Relaxed structures: SnCl2

In SnCl2, every Cl atom was replaced by F or Br. Each began in the structure of SnCl2, and the atoms and the lattice relaxed within its symmetry.

SnCl2 (C2/m), relaxed in vdW-DF-cx (SIESTA):
{"group": "C2/m", "cell": {"a": 12.56, "b": 4.156, "c": 9.314, "beta": 91.98}, "sites": [["Cl", "4i", 0.0761, 0, 0.7159], ["Cl", "4i", 0.1472, 0.5, 0.4325], ["Cl", "4i", 0.1502, 0.5, 0.0606], ["Sn", "2a", 0, 0, 0], ["Sn", "4i", 0.231, 0.5, 0.7046]]}

SnF2 (C2/m), unstable to distortion according to a learned potential, relaxed in r2SCAN+rVV10 (our DFT code):
{"group": "C2/m", "cell": {"a": 13.481, "b": 3.672, "c": 6.146, "beta": 116.61}, "sites": [["F", "4i", 0.0555, 0.5, 0.2751], ["F", "4i", 0.1742, 0.5, 0.985], ["F", "4i", 0.226, 0, 0.3347], ["Sn", "2a", 0, 0, 0], ["Sn", "4i", 0.1788, 0, 0.6808]]}

SnF2 (C2/m), unstable to distortion according to a learned potential, relaxed in rVV10 (our DFT code):
{"group": "C2/m", "cell": {"a": 13.628, "b": 3.698, "c": 6.326, "beta": 114.63}, "sites": [["F", "4i", 0.055, 0.5, 0.8267], ["F", "4i", 0.1696, 0.5, 0.3819], ["F", "4i", 0.2167, 0, 0.1164], ["Sn", "2a", 0, 0, 0], ["Sn", "4i", 0.1825, 0, 0.6822]]}

SnBr2 (C2/m), relaxed in vdW-DF-cx (SIESTA):
{"group": "C2/m", "cell": {"a": 13.371, "b": 4.262, "c": 9.775, "beta": 92.05}, "sites": [["Br", "4i", 0.0723, 0, 0.7149], ["Br", "4i", 0.145, 0.5, 0.43], ["Br", "4i", 0.1514, 0.5, 0.0606], ["Sn", "2a", 0, 0, 0], ["Sn", "4i", 0.2291, 0.5, 0.7044]]}

SnBr2 (C2/m), held on the lattice of SnCl2, relaxed in r2SCAN+rVV10 (our DFT code):
{"group": "C2/m", "cell": {"a": 12.281, "b": 4.168, "c": 9.516, "beta": 91.65}, "sites": [["Br", "4i", 0.0656, 0, 0.7117], ["Br", "4i", 0.1392, 0.5, 0.4346], ["Br", "4i", 0.1546, 0.5, 0.068], ["Sn", "2a", 0, 0, 0], ["Sn", "4i", 0.2329, 0.5, 0.7052]]}

SnBr2 (C2/m), held on the lattice of SnCl2, relaxed in rVV10 (our DFT code):
{"group": "C2/m", "cell": {"a": 12.388, "b": 4.195, "c": 9.611, "beta": 91.98}, "sites": [["Br", "4i", 0.0632, 0, 0.7105], ["Br", "4i", 0.1368, 0.5, 0.4326], ["Br", "4i", 0.1569, 0.5, 0.0669], ["Sn", "2a", 0, 0, 0], ["Sn", "4i", 0.2329, 0.5, 0.7061]]}
